Relaxed structures: Y2TeSe

In Y2TeSe, one Te atom in 8 was replaced by Cl, Br or I. All runs used one cell of 32 atoms, in which the atoms and the lattice relaxed.

Y2TeSe (P4mm), relaxed in HSE06:
{"group": "P4mm", "cell": {"a": 4.121, "c": 6.249}, "sites": [["Se", "1b", 0.5, 0.5, 0.9221], ["Te", "1a", 0, 0, 0.4929], ["Y", "1a", 0, 0, 0.998], ["Y", "1b", 0.5, 0.5, 0.383]]}

Y2TeSe (P4mm), relaxed in HISS:
{"group": "P4mm", "cell": {"a": 4.122, "c": 6.241}, "sites": [["Se", "1b", 0.5, 0.5, 0.9233], ["Te", "1a", 0, 0, 0.4916], ["Y", "1a", 0, 0, 0.9968], ["Y", "1b", 0.5, 0.5, 0.3843]]}

Cl substituting for Te in Y2TeSe (P4mm), 1 in 8, relaxed in r2SCAN:
{"group": "I4mm", "cell": {"a": 11.666, "c": 12.52}, "sites": [["Cl", "2a", 0, 0, 0.2841], ["Se", "8d", 0, 0.2494, 0.4642], ["Se", "8d", 0, 0.2556, 0.9583], ["Te", "2a", 0, 0, 0.7521], ["Te", "4b", 0, 0.5, 0.2311], ["Te", "8c", 0.2482, 0.2482, 0.2458], ["Y", "2a", 0, 0, 0.5062], ["Y", "2a", 0, 0, 0.9969], ["Y", "4b", 0, 0.5, 0.4858], ["Y", "8c", 0.2458, 0.2458, 0.9985], ["Y", "8d", 0, 0.2315, 0.1898], ["Y", "8d", 0, 0.2472, 0.6961]]}

Cl substituting for Te in Y2TeSe (P4mm), 1 in 8, relaxed in PBEsol (doubtful: this method may have relaxed the cell to another structure than the given one):
{"group": "I4mm", "cell": {"a": 11.489, "c": 12.234}, "sites": [["Cl", "2a", 0, 0, 0.2469], ["Se", "8d", 0, 0.2486, 0.4553], ["Se", "8d", 0, 0.2495, 0.9609], ["Te", "2a", 0, 0, 0.7521], ["Te", "4b", 0, 0.5, 0.2413], ["Te", "8c", 0.2496, 0.2496, 0.7495], ["Y", "2a", 0, 0, 0.0075], ["Y", "2a", 0, 0, 0.5001], ["Y", "4b", 0, 0.5, 0.493], ["Y", "8c", 0.2482, 0.2482, 0.0002], ["Y", "8d", 0, 0.242, 0.1964], ["Y", "8d", 0, 0.2485, 0.6899]]}

Cl substituting for Te in Y2TeSe (P4mm), 1 in 8, relaxed in HSE06:
{"group": "I4mm", "cell": {"a": 11.611, "c": 12.509}, "sites": [["Cl", "2a", 0, 0, 0.2853], ["Se", "8d", 0, 0.2493, 0.4639], ["Se", "8d", 0, 0.2561, 0.9574], ["Te", "2a", 0, 0, 0.7525], ["Te", "4b", 0, 0.5, 0.2316], ["Te", "8c", 0.2481, 0.2481, 0.2467], ["Y", "2a", 0, 0, 0.5069], ["Y", "2a", 0, 0, 0.997], ["Y", "4b", 0, 0.5, 0.4865], ["Y", "8c", 0.2453, 0.2453, 0.9995], ["Y", "8d", 0, 0.2313, 0.1886], ["Y", "8d", 0, 0.2472, 0.6955]]}

Cl substituting for Te in Y2TeSe (P4mm), 1 in 8, relaxed in HISS:
{"group": "I4mm", "cell": {"a": 11.623, "c": 12.504}, "sites": [["Cl", "2a", 0, 0, 0.2887], ["Se", "8d", 0, 0.2495, 0.4661], ["Se", "8d", 0, 0.2573, 0.9571], ["Te", "2a", 0, 0, 0.753], ["Te", "4b", 0, 0.5, 0.2284], ["Te", "8c", 0.2478, 0.2478, 0.246], ["Y", "2a", 0, 0, 0.5083], ["Y", "2a", 0, 0, 0.9964], ["Y", "4b", 0, 0.5, 0.4832], ["Y", "8c", 0.2451, 0.2451, 0.9987], ["Y", "8d", 0, 0.2284, 0.1878], ["Y", "8d", 0, 0.2466, 0.6978]]}

Br substituting for Te in Y2TeSe (P4mm), 1 in 8, relaxed in r2SCAN:
{"group": "I4mm", "cell": {"a": 11.643, "c": 12.557}, "sites": [["Br", "2a", 0, 0, 0.2578], ["Se", "8d", 0, 0.2484, 0.4608], ["Se", "8d", 0, 0.2517, 0.9593], ["Te", "2a", 0, 0, 0.7527], ["Te", "4b", 0, 0.5, 0.2395], ["Te", "8c", 0.2489, 0.2489, 0.2475], ["Y", "2a", 0, 0, 0.0056], ["Y", "2a", 0, 0, 0.506], ["Y", "4b", 0, 0.5, 0.4938], ["Y", "8c", 0.2474, 0.2474, 0.0003], ["Y", "8d", 0, 0.2446, 0.1894], ["Y", "8d", 0, 0.2486, 0.6914]]}

Br substituting for Te in Y2TeSe (P4mm), 1 in 8, relaxed in PBEsol:
{"group": "I4mm", "cell": {"a": 11.506, "c": 12.276}, "sites": [["Br", "2a", 0, 0, 0.2529], ["Se", "8d", 0, 0.2484, 0.4571], ["Se", "8d", 0, 0.25, 0.9591], ["Te", "2a", 0, 0, 0.7526], ["Te", "4b", 0, 0.5, 0.2426], ["Te", "8c", 0.2497, 0.2497, 0.2488], ["Y", "2a", 0, 0, 0.0047], ["Y", "2a", 0, 0, 0.5031], ["Y", "4b", 0, 0.5, 0.4944], ["Y", "8c", 0.2484, 0.2484, 0.9997], ["Y", "8d", 0, 0.2459, 0.1931], ["Y", "8d", 0, 0.2489, 0.6913]]}

Br substituting for Te in Y2TeSe (P4mm), 1 in 8, relaxed in HSE06:
{"group": "I4mm", "cell": {"a": 11.587, "c": 12.537}, "sites": [["Br", "2a", 0, 0, 0.2583], ["Se", "8d", 0, 0.2483, 0.4607], ["Se", "8d", 0, 0.2519, 0.958], ["Te", "2a", 0, 0, 0.753], ["Te", "4b", 0, 0.5, 0.2402], ["Te", "8c", 0.2487, 0.2487, 0.2483], ["Y", "2a", 0, 0, 0.0054], ["Y", "2a", 0, 0, 0.5068], ["Y", "4b", 0, 0.5, 0.4946], ["Y", "8c", 0.2471, 0.2471, 0.0012], ["Y", "8d", 0, 0.2444, 0.1881], ["Y", "8d", 0, 0.2489, 0.6914]]}

Br substituting for Te in Y2TeSe (P4mm), 1 in 8, relaxed in HISS (doubtful: this method may have relaxed the cell to another structure than the given one):
{"group": "I4mm", "cell": {"a": 11.611, "c": 12.63}, "sites": [["Br", "2a", 0, 0, 0.2859], ["Se", "8d", 0, 0.2488, 0.4704], ["Se", "8d", 0, 0.2579, 0.9539], ["Te", "2a", 0, 0, 0.7551], ["Te", "4b", 0, 0.5, 0.2296], ["Te", "8c", 0.2465, 0.2465, 0.2461], ["Y", "2a", 0, 0, 0.5141], ["Y", "2a", 0, 0, 0.9955], ["Y", "4b", 0, 0.5, 0.4857], ["Y", "8c", 0.2456, 0.2456, 0.9993], ["Y", "8d", 0, 0.2324, 0.1817], ["Y", "8d", 0, 0.2472, 0.6994]]}

I substituting for Te in Y2TeSe (P4mm), 1 in 8, relaxed in r2SCAN:
{"group": "I4mm", "cell": {"a": 11.659, "c": 12.696}, "sites": [["I", "2a", 0, 0, 0.2604], ["Se", "8d", 0, 0.2479, 0.4669], ["Se", "8d", 0, 0.2525, 0.9553], ["Te", "2a", 0, 0, 0.7532], ["Te", "4b", 0, 0.5, 0.2419], ["Te", "8c", 0.2472, 0.2472, 0.2466], ["Y", "2a", 0, 0, 0.0015], ["Y", "2a", 0, 0, 0.5115], ["Y", "4b", 0, 0.5, 0.4967], ["Y", "8c", 0.248, 0.248, 0], ["Y", "8d", 0, 0.2491, 0.1816], ["Y", "8d", 0, 0.2499, 0.6947]]}

I substituting for Te in Y2TeSe (P4mm), 1 in 8, relaxed in PBEsol:
{"group": "I4mm", "cell": {"a": 11.528, "c": 12.375}, "sites": [["I", "2a", 0, 0, 0.2574], ["Se", "8d", 0, 0.2481, 0.4615], ["Se", "8d", 0, 0.2508, 0.9558], ["Te", "2a", 0, 0, 0.7536], ["Te", "4b", 0, 0.5, 0.2448], ["Te", "8c", 0.2482, 0.2482, 0.2478], ["Y", "2a", 0, 0, 0.001], ["Y", "2a", 0, 0, 0.5089], ["Y", "4b", 0, 0.5, 0.4967], ["Y", "8c", 0.2488, 0.2488, 0.999], ["Y", "8d", 0, 0.2496, 0.6943], ["Y", "8d", 0, 0.2508, 0.1866]]}

I substituting for Te in Y2TeSe (P4mm), 1 in 8, relaxed in HSE06:
{"group": "I4mm", "cell": {"a": 11.601, "c": 12.67}, "sites": [["I", "2a", 0, 0, 0.2606], ["Se", "8d", 0, 0.2477, 0.4662], ["Se", "8d", 0, 0.2524, 0.9547], ["Te", "2a", 0, 0, 0.7536], ["Te", "4b", 0, 0.5, 0.2424], ["Te", "8c", 0.2472, 0.2472, 0.2471], ["Y", "2a", 0, 0, 0.0022], ["Y", "2a", 0, 0, 0.5118], ["Y", "4b", 0, 0.5, 0.4973], ["Y", "8c", 0.2479, 0.2479, 0.0007], ["Y", "8d", 0, 0.2489, 0.1813], ["Y", "8d", 0, 0.25, 0.6942]]}

I substituting for Te in Y2TeSe (P4mm), 1 in 8, relaxed in HISS (doubtful: this method may have relaxed the cell to another structure than the given one):
{"group": "I4mm", "cell": {"a": 11.612, "c": 12.782}, "sites": [["I", "2a", 0, 0, 0.2817], ["Se", "8d", 0, 0.2481, 0.475], ["Se", "8d", 0, 0.2581, 0.951], ["Te", "2a", 0, 0, 0.7569], ["Te", "4b", 0, 0.5, 0.2319], ["Te", "8c", 0.2454, 0.2454, 0.2455], ["Y", "2a", 0, 0, 0.5193], ["Y", "2a", 0, 0, 0.9969], ["Y", "4b", 0, 0.5, 0.4895], ["Y", "8c", 0.2463, 0.2463, 0.9993], ["Y", "8d", 0, 0.2387, 0.1753], ["Y", "8d", 0, 0.2482, 0.7006]]}
